Mn3Cu3HgAl5 (P4mm)

Mn3Cu3HgAl5 was derived from Mn3Cu3ZnAl5 (P4mm; itself made from Al2MnCu by substitution) by replacing Zn by Hg.

Structure relaxed by PBEsol in the program VASP. Relaxed separately: the machine-learned potential MACE-MPA-0.

Computing times, on virtual CPUs of a shared server
Method | k-points | One run
PBEsol (VASP) | 11×11×2 | 4.3 min on 8 CPUs
MACE-MPA-0 | n/a | under 1 s on 1 CPU
One run is the wall time to compute the 12-atom cell from scratch, at fixed geometry with those k-points, plus any analysis of its bands, orbitals and charges, which differs between methods.

The density of states is a broadened average over interpolated bands, and can be 20% or more from the value at the Fermi level itself. The formation energy's elemental references include antiferromagnetic fcc Mn. The spins were started parallel, and another order may lie lower.

Tetragonal, P4mm (No. 99), with a = 2.826 Å, c = 19.989 Å
Al 1a (0, 0, 0.2622), 1a (0, 0, 0.5836), 1a (0, 0, 0.4241), 1a (0, 0, 0.9037), 1a (0, 0, 0.7452)
Mn 1b (1/2, 1/2, 0.1817), 1b (1/2, 1/2, 0.5041), 1b (1/2, 1/2, 0.8246)
Cu 1b (1/2, 1/2, 0.9821), 1b (1/2, 1/2, 0.3432), 1b (1/2, 1/2, 0.6644)
Hg 1a (0, 0, 0.0811)

Property | PBEsol | MACE-MPA-0
Formation energy (eV/atom) | −0.157 | −0.158
Spin moment per atom (μB) | 0.55 | n/a
Volume per atom (Å³) | 13.30 | 13.74
Bulk modulus (GPa) | n/a | 104
Density of states within 0.4 eV of E_F (states/eV per atom) | 0.50 | n/a

It has no band gap in PBEsol, and the states at the Fermi level are mainly Mn d.

At 0 K, MACE-MPA-0 finds no imaginary vibration in a supercell of 48 atoms.